Relaxed structures: PdNi6AuIn4

In PdNi6AuIn4, every Au atom was replaced by Cu or Ag. Each began in the structure of PdNi6AuIn4, and the atoms and the lattice relaxed within its symmetry.

PdNi6AuIn4 (Pmm2), unstable to distortion according to a learned potential, relaxed in r2SCAN:
{"group": "Pmm2", "cell": {"a": 4.364, "b": 5.127, "c": 8.776}, "sites": [["Au", "1c", 0.5, 0, 0.6703], ["In", "1a", 0, 0, 0.0003], ["In", "1c", 0.5, 0, 0.3516], ["In", "1d", 0.5, 0.5, 0.1697], ["In", "1d", 0.5, 0.5, 0.8077], ["Ni", "1a", 0, 0, 0.5048], ["Ni", "1b", 0, 0.5, 0.9951], ["Ni", "2g", 0, 0.2473, 0.7462], ["Ni", "2g", 0, 0.2498, 0.2535], ["Pd", "1b", 0, 0.5, 0.5012]]}

PdNi6CuIn4 (Pmm2), unstable to distortion according to a learned potential, relaxed in r2SCAN:
{"group": "Pmm2", "cell": {"a": 4.272, "b": 5.119, "c": 8.721}, "sites": [["Cu", "1c", 0.5, 0, 0.6735], ["In", "1a", 0, 0, 0.003], ["In", "1c", 0.5, 0, 0.3609], ["In", "1d", 0.5, 0.5, 0.1644], ["In", "1d", 0.5, 0.5, 0.7845], ["Ni", "1a", 0, 0, 0.5126], ["Ni", "1b", 0, 0.5, 0.9902], ["Ni", "2g", 0, 0.2351, 0.7467], ["Ni", "2g", 0, 0.2507, 0.2559], ["Pd", "1b", 0, 0.5, 0.5057]]}

PdNi6AgIn4 (Pmm2), unstable to distortion according to a learned potential, relaxed in r2SCAN:
{"group": "Pmm2", "cell": {"a": 4.373, "b": 5.122, "c": 8.763}, "sites": [["Ag", "1c", 0.5, 0, 0.6699], ["In", "1a", 0, 0, 0.9997], ["In", "1c", 0.5, 0, 0.3506], ["In", "1d", 0.5, 0.5, 0.1697], ["In", "1d", 0.5, 0.5, 0.8079], ["Ni", "1a", 0, 0, 0.5047], ["Ni", "1b", 0, 0.5, 0.995], ["Ni", "2g", 0, 0.2476, 0.7462], ["Ni", "2g", 0, 0.2501, 0.2537], ["Pd", "1b", 0, 0.5, 0.5026]]}
